TiNi3Al6 (Amm2)

TiNi3Al6 was modelled from Cu2Al3 (I4/mmm; itself made from Al by substitution) by replacing Cu by Ti, then replacing 75% of the Ti by Ni in an ordered pattern.

Method
We optimised the atoms and lattice with plane-wave r2SCAN in VASP, keeping the symmetry. For comparison we relaxed it with the machine-learned potential MACE-MPA-0.

Computing times, on virtual CPUs of a shared Intel Xeon server
Method | k-points | One run
r2SCAN (VASP) | 8×8×8 | not given
r2SCAN (GPAW) | 8×8×8 | 14 min on 8 CPUs
MVS (VASP) | 8×8×8 | not given
MACE-MPA-0 | n/a | under 1 s on 1 CPU
One run is the wall time to compute the 10-atom cell from scratch, at fixed geometry with those k-points, plus any analysis of its bands, orbitals and charges, which differs between methods.

The properties listed below are for a state with no moment on Ni. The density of states is a broadened average over interpolated bands, and can be 20% or more from the value at the Fermi level itself.

Structure
The crystal is orthorhombic (Amm2). Its primitive cell in JSON:
{"lattice_angstrom": [[-2.7999, 2.7999, 0.0], [-2.8076, -2.8076, 0.0], [1.4038, 1.4038, 8.5803]], "species": ["Al", "Al", "Al", "Al", "Al", "Al", "Ni", "Ni", "Ni", "Ti"], "fractional": [[0.0, 0.0098, 0.0196], [0.5, 0.5091, 0.0182], [0.5, 0.3037, 0.6074], [0.0, 0.8015, 0.603], [0.0, 0.1814, 0.3629], [0.5, 0.684, 0.368], [0.0, 0.411, 0.822], [0.5, 0.0929, 0.1858], [0.0, 0.6027, 0.2053], [0.5, 0.9039, 0.8079]]}

Properties
Method | Formation energy (eV/atom) | Volume per atom (Å³) | Bulk modulus (GPa) | Density of states within 0.4 eV of E_F (states/eV per atom)
r2SCAN | −0.430 | 13.49 | n/a | 0.47
MACE-MPA-0 | −0.409 | 13.67 | 126 | n/a

It has no band gap in r2SCAN, and the states at the Fermi level are mainly Ni d and Ti d.

Stability
At 0 K, MACE-MPA-0 finds no imaginary vibration in a supercell of 40 atoms.